Relaxed structures: Sc2Co3Ga

One point defect at a time was put into Sc2Co3Ga: Ga vacancy; O interstitial. The perfect cell has 24 atoms. Its lattice was held, and the atoms relaxed.

A neutral Ga vacancy in Sc2Co3Ga (R-3m), 24-atom cell, spin-polarized, relaxed in r2SCAN:
{"group": "R-3m", "cell": {"a": 10.005, "c": 11.508}, "sites": [["Co", "18g", 0, 0.2534, 0.5], ["Co", "18h", 0.08, 0.16, 0.1606], ["Ga", "9e", 0, 0.5, 0], ["Sc", "6c", 0, 0, 0.3768], ["Sc", "18h", 0.0009, 0.5004, 0.624]]}

A neutral Ga vacancy in Sc2Co3Ga (R-3m), 24-atom cell, spin-polarized, relaxed in PBEsol:
{"group": "R-3m", "cell": {"a": 9.94, "c": 11.458}, "sites": [["Co", "18g", 0, 0.2522, 0.5], ["Co", "18h", 0.0792, 0.1584, 0.1645], ["Ga", "9e", 0, 0.5, 0], ["Sc", "6c", 0, 0, 0.376], ["Sc", "18h", 0.0036, 0.5018, 0.6251]]}

A neutral O interstitial in Sc2Co3Ga (R-3m), 24-atom cell, spin-polarized, relaxed in r2SCAN:
25
Lattice="-5.0024 2.8882 -3.836 5.0024 2.8882 -3.836 0 -5.7763 -3.836" pbc="T T T"
Co 0.045 -1.348 -9.546
Co 1.221 0.69 -9.546
Co -1.245 0.755 -9.536
Sc 2.501 -1.408 -8.21
Sc -2.48 -1.38 -8.125
Sc -0.013 2.893 -8.125
Ga 0.063 -2.772 -7.623
Ga 2.464 1.386 -7.623
Ga -2.458 1.456 -7.588
Sc -0.063 0.072 -6.905
Co -2.746 -0.165 -5.799
Co -1.199 2.515 -5.799
Co 0.063 -4.248 -5.712
Co -1.331 -2.302 -5.735
Co 1.278 -2.131 -5.693
Co 2.514 0.014 -5.692
Co 3.741 2.123 -5.711
Co 1.359 2.359 -5.735
O -1.188 0.722 -5.166
Sc 0.212 -0.086 -4.084
Ga -0.002 -5.739 -3.821
Sc -2.394 1.419 -3.527
Sc -0.041 -2.925 -3.295
Sc 2.544 1.552 -3.295
Co 1.201 -0.657 -1.892

A neutral O interstitial in Sc2Co3Ga (R-3m), 24-atom cell, spin-polarized, relaxed in PBEsol:
25
Lattice="-4.9699 2.8694 -3.8195 4.9699 2.8694 -3.8195 0 -5.7388 -3.8195" pbc="T T T"
Co 0.026 -1.329 -9.503
Co 1.195 0.697 -9.503
Sc 2.468 -1.389 -8.158
Sc -2.476 -1.387 -8.103
Sc -0.005 2.892 -8.103
Ga 0.058 -2.77 -7.586
Ga -2.442 1.446 -7.588
Ga 2.459 1.389 -7.586
Sc -0.037 0.058 -6.889
Co -2.703 -0.152 -5.785
Co -1.188 2.47 -5.785
Co 0.03 -4.256 -5.688
Co -1.29 -2.253 -5.698
Co 1.246 -2.106 -5.663
Co 3.707 -2.104 -5.702
Co 2.479 0.028 -5.663
Co -3.7 2.172 -5.662
Co 3.732 2.156 -5.687
Co 1.337 2.298 -5.698
O -1.163 0.707 -5.167
Sc 0.189 -0.073 -3.999
Ga 0.002 -5.704 -3.809
Sc -2.386 1.414 -3.467
Sc -0.04 -2.898 -3.316
Sc 2.522 1.538 -3.316
